Relaxed structures: TaNb5N6

In TaNb5N6, every Ta atom was replaced by Zr, Mo or Hf. Each began in the structure of TaNb5N6, and the atoms and the lattice relaxed within its symmetry.

TaNb5N6 (P-6m2), relaxed in r2SCAN:
{"group": "P-6m2", "cell": {"a": 2.967, "c": 16.76}, "sites": [["N", "2g", 0, 0, 0.0833], ["N", "2g", 0, 0, 0.25], ["N", "2g", 0, 0, 0.4173], ["Nb", "1c", "1/3", "2/3", 0], ["Nb", "2h", "1/3", "2/3", 0.333], ["Nb", "2i", "2/3", "1/3", 0.1665], ["Ta", "1f", "2/3", "1/3", 0.5]]}

TaNb5N6 (P-6m2), relaxed in PBEsol:
{"group": "P-6m2", "cell": {"a": 2.956, "c": 16.554}, "sites": [["N", "2g", 0, 0, 0.0832], ["N", "2g", 0, 0, 0.2498], ["N", "2g", 0, 0, 0.4171], ["Nb", "1c", "1/3", "2/3", 0], ["Nb", "2h", "1/3", "2/3", 0.3329], ["Nb", "2i", "2/3", "1/3", 0.1665], ["Ta", "1f", "2/3", "1/3", 0.5]]}

TaNb5N6 (P-6m2), relaxed in r2SCAN+SOC:
{"group": "P-6m2", "cell": {"a": 2.966, "c": 16.76}, "sites": [["N", "2g", 0, 0, 0.0833], ["N", "2g", 0, 0, 0.25], ["N", "2g", 0, 0, 0.4173], ["Nb", "1c", "1/3", "2/3", 0], ["Nb", "2h", "1/3", "2/3", 0.333], ["Nb", "2i", "2/3", "1/3", 0.1665], ["Ta", "1f", "2/3", "1/3", 0.5]]}

ZrNb5N6 (P-6m2), relaxed in r2SCAN+SOC:
{"group": "P-6m2", "cell": {"a": 2.999, "c": 16.73}, "sites": [["N", "2g", 0, 0, 0.0831], ["N", "2g", 0, 0, 0.2489], ["N", "2g", 0, 0, 0.4122], ["Nb", "1c", "1/3", "2/3", 0], ["Nb", "2h", "1/3", "2/3", 0.3326], ["Nb", "2i", "2/3", "1/3", 0.1661], ["Zr", "1f", "2/3", "1/3", 0.5]]}

MoNb5N6 (P-6m2), relaxed in r2SCAN:
{"group": "P-6m2", "cell": {"a": 2.959, "c": 16.706}, "sites": [["Mo", "1f", "2/3", "1/3", 0.5], ["N", "2g", 0, 0, 0.084], ["N", "2g", 0, 0, 0.2518], ["N", "2g", 0, 0, 0.4199], ["Nb", "1c", "1/3", "2/3", 0], ["Nb", "2h", "1/3", "2/3", 0.3347], ["Nb", "2i", "2/3", "1/3", 0.1674]]}

MoNb5N6 (P-6m2), relaxed in PBEsol:
{"group": "P-6m2", "cell": {"a": 2.949, "c": 16.469}, "sites": [["Mo", "1f", "2/3", "1/3", 0.5], ["N", "2g", 0, 0, 0.0839], ["N", "2g", 0, 0, 0.2518], ["N", "2g", 0, 0, 0.4196], ["Nb", "1c", "1/3", "2/3", 0], ["Nb", "2h", "1/3", "2/3", 0.3349], ["Nb", "2i", "2/3", "1/3", 0.1675]]}

MoNb5N6 (P-6m2), relaxed in r2SCAN+SOC:
{"group": "P-6m2", "cell": {"a": 2.959, "c": 16.705}, "sites": [["Mo", "1f", "2/3", "1/3", 0.5], ["N", "2g", 0, 0, 0.0839], ["N", "2g", 0, 0, 0.2518], ["N", "2g", 0, 0, 0.4198], ["Nb", "1c", "1/3", "2/3", 0], ["Nb", "2h", "1/3", "2/3", 0.3347], ["Nb", "2i", "2/3", "1/3", 0.1674]]}

HfNb5N6 (P-6m2), relaxed in r2SCAN+SOC:
{"group": "P-6m2", "cell": {"a": 2.992, "c": 16.705}, "sites": [["Hf", "1f", "2/3", "1/3", 0.5], ["N", "2g", 0, 0, 0.0834], ["N", "2g", 0, 0, 0.2497], ["N", "2g", 0, 0, 0.4141], ["Nb", "1c", "1/3", "2/3", 0], ["Nb", "2h", "1/3", "2/3", 0.3333], ["Nb", "2i", "2/3", "1/3", 0.1665]]}
